Relaxed structures: Ti5Co3

One point defect at a time was put into Ti5Co3: Ti vacancy (8-fold site); Ti-on-Co antisite; Ti interstitial. The perfect cell has 32 atoms. Its lattice was held, and the atoms relaxed.

Ti5Co3 (P63/mcm), relaxed in r2SCAN:
{"group": "P6_3/mcm", "cell": {"a": 7.221, "c": 4.966}, "sites": [["Co", "6g", 0, 0.4047, 0.75], ["Ti", "4d", "1/3", "2/3", 0], ["Ti", "6g", 0, 0.2412, 0.25]]}

Ti5Co3 (P63/mcm), relaxed in PBEsol:
{"group": "P6_3/mcm", "cell": {"a": 7.202, "c": 4.883}, "sites": [["Co", "6g", 0, 0.403, 0.75], ["Ti", "4d", "1/3", "2/3", 0], ["Ti", "6g", 0, 0.2411, 0.25]]}

Ti5Co3 (P63/mcm), relaxed in r2SCAN+rVV10:
{"group": "P6_3/mcm", "cell": {"a": 7.205, "c": 4.947}, "sites": [["Co", "6g", 0, 0.4047, 0.75], ["Ti", "4d", "1/3", "2/3", 0], ["Ti", "6g", 0, 0.2409, 0.25]]}

A neutral Ti vacancy (8-fold site) in Ti5Co3 (P63/mcm), 32-atom cell, relaxed in r2SCAN:
{"group": "P312", "cell": {"a": 7.221, "c": 9.933}, "sites": [["Co", "6l", 0.0114, 0.4126, 0.3715], ["Co", "6l", 0.3997, 0.0021, 0.8797], ["Ti", "1d", "1/3", "2/3", 0.5], ["Ti", "1e", "2/3", "1/3", 0], ["Ti", "1f", "2/3", "1/3", 0.5], ["Ti", "2h", "1/3", "2/3", 0.2141], ["Ti", "2i", "2/3", "1/3", 0.2508], ["Ti", "6l", 0.0067, 0.2467, 0.6273], ["Ti", "6l", 0.2419, 0.0078, 0.1231]]}

A neutral Ti vacancy (8-fold site) in Ti5Co3 (P63/mcm), 32-atom cell, relaxed in PBEsol:
{"group": "P312", "cell": {"a": 7.202, "c": 9.765}, "sites": [["Co", "6l", 0.013, 0.4128, 0.3716], ["Co", "6l", 0.3986, 0.0012, 0.8804], ["Ti", "1d", "1/3", "2/3", 0.5], ["Ti", "1e", "2/3", "1/3", 0], ["Ti", "1f", "2/3", "1/3", 0.5], ["Ti", "2h", "1/3", "2/3", 0.2093], ["Ti", "2i", "2/3", "1/3", 0.2523], ["Ti", "6l", 0.0066, 0.2469, 0.6271], ["Ti", "6l", 0.2415, 0.0065, 0.1235]]}

A neutral Ti vacancy (8-fold site) in Ti5Co3 (P63/mcm), 32-atom cell, relaxed in r2SCAN+rVV10:
{"group": "P312", "cell": {"a": 7.205, "c": 9.894}, "sites": [["Co", "6l", 0.0115, 0.4127, 0.3714], ["Co", "6l", 0.3998, 0.0017, 0.8802], ["Ti", "1d", "1/3", "2/3", 0.5], ["Ti", "1e", "2/3", "1/3", 0], ["Ti", "1f", "2/3", "1/3", 0.5], ["Ti", "2h", "1/3", "2/3", 0.213], ["Ti", "2i", "2/3", "1/3", 0.2509], ["Ti", "6l", 0.0063, 0.2462, 0.6272], ["Ti", "6l", 0.2416, 0.0074, 0.1232]]}

A neutral Ti-on-Co antisite in Ti5Co3 (P63/mcm), 32-atom cell, relaxed in r2SCAN:
{"group": "Amm2", "cell": {"a": 9.933, "b": 12.508, "c": 7.221}, "sites": [["Co", "2a", 0, 0, 0.5944], ["Co", "4c", 0.244, 0, 0.4006], ["Co", "4d", 0, 0.2042, 0.2002], ["Co", "4e", 0.5, 0.213, 0.2031], ["Co", "8f", 0.2511, 0.1962, 0.7911], ["Ti", "2a", 0, 0, 0.2423], ["Ti", "2b", 0.5, 0, 0.253], ["Ti", "2b", 0.5, 0, 0.6036], ["Ti", "4c", 0.241, 0, 0.767], ["Ti", "4d", 0, 0.1208, 0.8767], ["Ti", "4e", 0.5, 0.1151, 0.9032], ["Ti", "8f", 0.1252, 0.1684, 0.495], ["Ti", "8f", 0.2456, 0.1186, 0.1271], ["Ti", "8f", 0.371, 0.1781, 0.488]]}

A neutral Ti-on-Co antisite in Ti5Co3 (P63/mcm), 32-atom cell, relaxed in PBEsol:
{"group": "Amm2", "cell": {"a": 9.765, "b": 12.474, "c": 7.202}, "sites": [["Co", "2b", 0.5, 0, 0.5937], ["Co", "4c", 0.2553, 0, 0.3992], ["Co", "4d", 0, 0.2091, 0.2033], ["Co", "4e", 0.5, 0.2033, 0.1994], ["Co", "8f", 0.2499, 0.1968, 0.794], ["Ti", "2a", 0, 0, 0.2495], ["Ti", "2a", 0, 0, 0.6032], ["Ti", "2b", 0.5, 0, 0.2392], ["Ti", "4c", 0.2582, 0, 0.7673], ["Ti", "4d", 0, 0.1163, 0.899], ["Ti", "4e", 0.5, 0.1211, 0.8768], ["Ti", "8f", 0.1288, 0.1754, 0.4914], ["Ti", "8f", 0.2533, 0.1194, 0.1256], ["Ti", "8f", 0.3751, 0.1674, 0.4952]]}

A neutral Ti-on-Co antisite in Ti5Co3 (P63/mcm), 32-atom cell, relaxed in r2SCAN+rVV10:
{"group": "Amm2", "cell": {"a": 9.894, "b": 12.479, "c": 7.205}, "sites": [["Co", "2b", 0.5, 0, 0.5942], ["Co", "4c", 0.2559, 0, 0.4008], ["Co", "4d", 0, 0.2128, 0.2032], ["Co", "4e", 0.5, 0.2042, 0.2001], ["Co", "8f", 0.2489, 0.1962, 0.7913], ["Ti", "2a", 0, 0, 0.2528], ["Ti", "2a", 0, 0, 0.6038], ["Ti", "2b", 0.5, 0, 0.2418], ["Ti", "4c", 0.2589, 0, 0.7671], ["Ti", "4d", 0, 0.1152, 0.9031], ["Ti", "4e", 0.5, 0.1207, 0.8769], ["Ti", "8f", 0.129, 0.1777, 0.4882], ["Ti", "8f", 0.2542, 0.1186, 0.1268], ["Ti", "8f", 0.3748, 0.1684, 0.495]]}

A neutral Ti interstitial in Ti5Co3 (P63/mcm), 32-atom cell, relaxed in r2SCAN:
33
Lattice="7.2213 0 0 -3.6106 6.2538 0 0 0 9.9327" pbc="T T T"
Ti 0.148 4.202 0.059
Co 4.994 3.735 0.807
Ti 3.01 4.838 0.922
Ti 6.342 1.406 1.148
Co 1.399 2.514 1.138
Ti 1.833 0.111 1.24
Co 0.753 6.216 1.26
Ti -0.809 3.696 2.49
Ti 3.755 2.258 2.551
Ti 1.594 4.227 2.752
Co -0.549 6.049 3.334
Ti -2.714 5.057 3.748
Ti 5.728 0.271 3.802
Ti 0.978 1.732 3.8
Co 5.457 2.562 4.219
Co 2.898 3.479 4.51
Ti 0.108 4.388 4.943
Ti 3.54 1.252 5.024
Co 4.997 3.772 6.209
Ti -0.809 1.565 6.276
Co 1.457 2.439 6.288
Ti -1.959 6.186 6.321
Ti 2.692 4.844 6.367
Co 0.767 6.178 6.614
Ti 3.561 2.243 7.389
Ti -0.09 4.036 7.451
Co 5.709 2.509 8.621
Ti -2.657 4.815 8.62
Ti 5.493 0.06 8.703
Ti 0.871 1.512 8.69
Co 2.144 3.722 8.676
Co -0.661 6.224 8.748
Ti 3.556 1.95 9.929

A neutral Ti interstitial in Ti5Co3 (P63/mcm), 32-atom cell, relaxed in PBEsol:
33
Lattice="7.2017 0 0 -3.6008 6.2368 0 0 0 9.7652" pbc="T T T"
Ti 0.149 4.205 0.061
Co 4.981 3.731 0.801
Ti 3 4.835 0.911
Ti 6.331 1.406 1.142
Co 1.39 2.496 1.125
Ti 1.826 0.102 1.208
Co 0.756 6.205 1.244
Ti -0.795 3.689 2.449
Ti 3.749 2.257 2.498
Ti 1.589 4.225 2.702
Co -0.559 6.036 3.276
Ti 5.712 0.247 3.745
Ti 0.969 1.715 3.721
Ti -2.72 5.034 3.67
Co 5.46 2.54 4.141
Co 2.878 3.472 4.447
Ti 3.526 1.251 4.935
Ti 0.116 4.364 4.865
Co 4.982 3.765 6.097
Ti -0.814 1.557 6.175
Co 1.447 2.426 6.185
Ti -1.956 6.175 6.198
Ti 2.69 4.834 6.273
Co 0.77 6.158 6.493
Ti 3.567 2.235 7.258
Ti -0.096 4.025 7.328
Ti 0.87 1.512 8.542
Co 5.701 2.506 8.5
Co 2.138 3.711 8.532
Ti -2.653 4.809 8.475
Ti 5.478 0.064 8.563
Co -0.661 6.212 8.583
Ti 3.543 1.949 9.76

A neutral Ti interstitial in Ti5Co3 (P63/mcm), 32-atom cell, relaxed in r2SCAN+rVV10:
33
Lattice="7.2049 0 0 -3.6024 6.2396 0 0 0 9.8941" pbc="T T T"
Ti 0.146 4.193 0.058
Co 4.983 3.728 0.804
Ti 3.003 4.827 0.923
Ti 6.328 1.402 1.148
Co 1.397 2.507 1.133
Ti 1.826 0.11 1.233
Co 0.75 6.201 1.255
Ti 3.745 2.252 2.539
Ti -0.804 3.689 2.48
Ti 1.589 4.221 2.742
Co -0.549 6.037 3.322
Ti -2.709 5.046 3.73
Ti 5.716 0.267 3.789
Ti 0.976 1.726 3.782
Co 5.447 2.555 4.201
Co 2.894 3.471 4.494
Ti 0.109 4.375 4.926
Ti 3.531 1.25 5.006
Co 4.985 3.762 6.183
Ti -0.806 1.56 6.252
Co 1.453 2.435 6.263
Ti 2.688 4.835 6.342
Ti -1.955 6.172 6.293
Co 0.767 6.165 6.589
Ti 3.552 2.239 7.359
Ti -0.091 4.027 7.423
Co 5.697 2.503 8.589
Co 2.139 3.715 8.643
Ti -2.654 4.805 8.585
Ti 5.482 0.058 8.673
Ti 0.868 1.507 8.657
Co -0.66 6.211 8.713
Ti 3.548 1.946 9.89
